Relaxed structures: Ba2La2CoTe2O12

In Ba2La2CoTe2O12, a fraction x of the Ba atoms was replaced by Sr. Every composition used one cell of 19 atoms with 2 of these sites, and the atoms and the lattice relaxed.

Ba2La2CoTe2O12 (R-3), spin-polarized, relaxed in PBEsol:
{"group": "R-3", "cell": {"a": 5.686, "c": 27.477}, "sites": [["Ba", "6c", 0, 0, 0.1362], ["Co", "3a", 0, 0, 0], ["La", "6c", 0, 0, 0.2897], ["O", "18f", 0.0005, 0.5412, 0.884], ["O", "18f", 0.0241, 0.447, 0.2961], ["Te", "6c", 0, 0, 0.4153]]}

Ba2La2CoTe2O12 (R-3), spin-polarized, relaxed in r2SCAN+rVV10:
{"group": "R-3", "cell": {"a": 5.691, "c": 27.521}, "sites": [["Ba", "6c", 0, 0, 0.1361], ["Co", "3a", 0, 0, 0], ["La", "6c", 0, 0, 0.2894], ["O", "18f", 0.0022, 0.4643, 0.1161], ["O", "18f", 0.0264, 0.4538, 0.2955], ["Te", "6c", 0, 0, 0.4153]]}

BaSrLa2CoTe2O12 (R3), spin-polarized, relaxed in PBEsol:
{"group": "R3", "cell": {"a": 5.662, "c": 27.135}, "sites": [["Ba", "3a", 0, 0, 0.8643], ["Co", "3a", 0, 0, 0.0011], ["La", "3a", 0, 0, 0.2897], ["La", "3a", 0, 0, 0.7108], ["O", "9b", 0.0008, 0.5674, 0.1169], ["O", "9b", 0.0029, 0.4631, 0.882], ["O", "9b", 0.0219, 0.5742, 0.2949], ["O", "9b", 0.1091, 0.36, 0.0374], ["Sr", "3a", 0, 0, 0.1406], ["Te", "3a", 0, 0, 0.4166], ["Te", "3a", 0, 0, 0.5832]]}

BaSrLa2CoTe2O12 (R3), spin-polarized, relaxed in r2SCAN:
{"group": "R3", "cell": {"a": 5.687, "c": 27.349}, "sites": [["Ba", "3a", 0, 0, 0.1362], ["Co", "3a", 0, 0, 0.9989], ["La", "3a", 0, 0, 0.2889], ["La", "3a", 0, 0, 0.7106], ["O", "9b", 0.0012, 0.4641, 0.1175], ["O", "9b", 0.0299, 0.4464, 0.2955], ["O", "9b", 0.1038, 0.7652, 0.2169], ["O", "9b", 0.1196, 0.761, 0.0388], ["Sr", "3a", 0, 0, 0.8591], ["Te", "3a", 0, 0, 0.4164], ["Te", "3a", 0, 0, 0.5838]]}

BaSrLa2CoTe2O12 (R3), spin-polarized, relaxed in r2SCAN+rVV10:
{"group": "R3", "cell": {"a": 5.666, "c": 27.158}, "sites": [["Ba", "3a", 0, 0, 0.1357], ["Co", "3a", 0, 0, 0.999], ["La", "3a", 0, 0, 0.2889], ["La", "3a", 0, 0, 0.7107], ["O", "9b", 0.0285, 0.4477, 0.2952], ["O", "9b", 0.1056, 0.7689, 0.2163], ["O", "9b", 0.1211, 0.7633, 0.039], ["O", "9b", 0.1323, 0.3336, 0.4514], ["Sr", "3a", 0, 0, 0.8599], ["Te", "3a", 0, 0, 0.4169], ["Te", "3a", 0, 0, 0.5833]]}

Sr2La2CoTe2O12 (R-3), spin-polarized, relaxed in PBEsol (doubtful: two programs disagree under PBEsol):
{"group": "R-3", "cell": {"a": 5.633, "c": 26.766}, "sites": [["Co", "3a", 0, 0, 0], ["La", "6c", 0, 0, 0.2891], ["O", "18f", 0.0026, 0.5641, 0.881], ["O", "18f", 0.0236, 0.4435, 0.2945], ["Sr", "6c", 0, 0, 0.1396], ["Te", "6c", 0, 0, 0.4183]]}

Sr2La2CoTe2O12 (R-3), spin-polarized, relaxed in r2SCAN (doubtful: two programs disagree under PBEsol):
{"group": "R-3", "cell": {"a": 5.655, "c": 26.946}, "sites": [["Co", "3a", 0, 0, 0], ["La", "6c", 0, 0, 0.2887], ["O", "18f", 0.0013, 0.5611, 0.1187], ["O", "18f", 0.0266, 0.5789, 0.294], ["Sr", "6c", 0, 0, 0.1398], ["Te", "6c", 0, 0, 0.418]]}
